Relaxed structures: Na5LiF6

A uniaxial stress strained Na5LiF6 along [100]. Positive strain is tensile. Indices refer to the conventional cell of the ordered crystal (C2/m). On the cubic axes of the simpler crystal in which Li and Na aren't told apart, [100] is of the type <211>. The atoms and the rest of the lattice relaxed, so that the only stress is the imposed one.

Na5LiF6 (C2/m), -0.5% uniaxial strain along [100], relaxed in PBE (VASP):
{"group": "C2/m", "cell": {"a": 16.831, "b": 3.258, "c": 5.646, "beta": 109.33}, "sites": [["F", "4i", 0.0761, 0, 0.731], ["F", "4i", 0.0793, 0.5, 0.2618], ["F", "4i", 0.248, 0, 0.2448], ["Li", "2d", 0, 0.5, 0.5], ["Na", "2a", 0, 0, 0], ["Na", "4i", 0.1629, 0.5, 0.9935], ["Na", "4i", 0.165, 0, 0.5016]]}

Na5LiF6 (C2/m), -1% uniaxial strain along [100], relaxed in PBE (VASP):
{"group": "C2/m", "cell": {"a": 16.747, "b": 3.263, "c": 5.65, "beta": 109.24}, "sites": [["F", "4i", 0.0762, 0, 0.7314], ["F", "4i", 0.0791, 0.5, 0.2622], ["F", "4i", 0.2479, 0, 0.2448], ["Li", "2d", 0, 0.5, 0.5], ["Na", "2a", 0, 0, 0], ["Na", "4i", 0.1628, 0.5, 0.9937], ["Na", "4i", 0.165, 0, 0.5016]]}

Na5LiF6 (C2/m), -1.5% uniaxial strain along [100], relaxed in PBE (VASP):
{"group": "C2/m", "cell": {"a": 16.662, "b": 3.268, "c": 5.654, "beta": 109.17}, "sites": [["F", "4i", 0.0763, 0, 0.7317], ["F", "4i", 0.079, 0.5, 0.2626], ["F", "4i", 0.2478, 0, 0.2447], ["Li", "2d", 0, 0.5, 0.5], ["Na", "2a", 0, 0, 0], ["Na", "4i", 0.1628, 0.5, 0.9938], ["Na", "4i", 0.165, 0, 0.5017]]}

Na5LiF6 (C2/m), -1.5% uniaxial strain along [100], other dimensions held, relaxed in PBE (VASP):
{"group": "C2/m", "cell": {"a": 16.662, "b": 3.254, "c": 5.633, "beta": 109.15}, "sites": [["F", "4i", 0.0761, 0, 0.7312], ["F", "4i", 0.0791, 0.5, 0.2624], ["F", "4i", 0.2479, 0, 0.2447], ["Li", "2d", 0, 0.5, 0.5], ["Na", "2a", 0, 0, 0], ["Na", "4i", 0.1627, 0.5, 0.9936], ["Na", "4i", 0.165, 0, 0.5017]]}
